Relaxed structures: SnSi2

The crystal structure of SnSi2 was changed from Cm to AlB2 type, MoSi2 type or fluorite. The composition was held, and the atoms and the lattice relaxed within each structure's symmetry.

SnSi2 (Cm), relaxed in PBEsol:
{"group": "Cm", "cell": {"a": 15.183, "b": 4.088, "c": 9.782, "beta": 105.98}, "sites": [["Si", "2a", 0.0276, 0.5, 0.1157], ["Si", "2a", 0.0774, 0, 0.6111], ["Si", "2a", 0.0908, 0.5, 0.7481], ["Si", "2a", 0.1885, 0, 0.4833], ["Si", "2a", 0.2444, 0.5, 0.9024], ["Si", "2a", 0.3765, 0.5, 0.8104], ["Si", "2a", 0.4185, 0, 0.2428], ["Si", "2a", 0.4675, 0, 0.8666], ["Sn", "2a", 0.1263, 0, 0.2083], ["Sn", "2a", 0.2603, 0, 0.0651], ["Sn", "2a", 0.293, 0.5, 0.5429], ["Sn", "2a", 0.4292, 0.5, 0.4034]]}

SnSi2 (P6/mmm), unstable to distortion according to a learned potential, relaxed in PBEsol:
{"group": "P6/mmm", "cell": {"a": 4.173, "c": 3.883}, "sites": [["Si", "2d", "1/3", "2/3", 0.5], ["Sn", "1a", 0, 0, 0]]}
